CdBe4SSe4 (Imm2)

CdBe4SSe4 was built from CdZn4SSe4 (Imm2) by replacing Zn by Be.

How was it computed?
VASP relaxed the cell in PBE, with PBE PAW potentials (Be, S, Se, Cd), a 450 eV cutoff, Gaussian smearing of 0.1 eV. A copy was also relaxed with the machine-learned potential PET-MAD-S 1.6.

Computing times, on virtual CPUs of a shared server
Method | k-points | One run
PBE (VASP) | 6×6×6 | 2.6 min on 1 CPU
PET-MAD-S 1.6 | n/a | under 1 s on 1 CPU
One run is the wall time to compute the 10-atom cell from scratch, at fixed geometry with those k-points, plus any analysis of its bands, orbitals and charges, which differs between methods.

The formation energy's elemental references include the S8 molecule.

Where are the atoms?
Orthorhombic, Imm2 (No. 44), with a = 3.738 Å, b = 18.748 Å, c = 5.367 Å
S 2b (0, 1/2, 0.170)
Be 4d (0, 0.3983, 0.003), 4d (0, 0.2054, 0.008)
Se 4d (0, 0.1131, 0.271), 4d (0, 0.3019, 0.265)
Cd 2a (0, 0, 0.986)

Cd has 2 S at 2.53 and 2 Se at 2.61 Å.

What does the calculation predict?
Property | PBE | PET-MAD-S 1.6
Band gap (eV) | 2.73 | n/a
Formation energy (eV/atom) | −0.752 | −0.916
Volume per atom (Å³) | 18.81 | 18.51
Bulk modulus (GPa) | n/a | 73
Harmonic-mean hole mass (m_e) | 0.41 | n/a

In PBE the gap is nearly direct; the valence edge is mainly Se p and S p.

What is known of its stability?
At 0 K, PET-MAD-S 1.6 finds no imaginary vibration in a supercell of 80 atoms.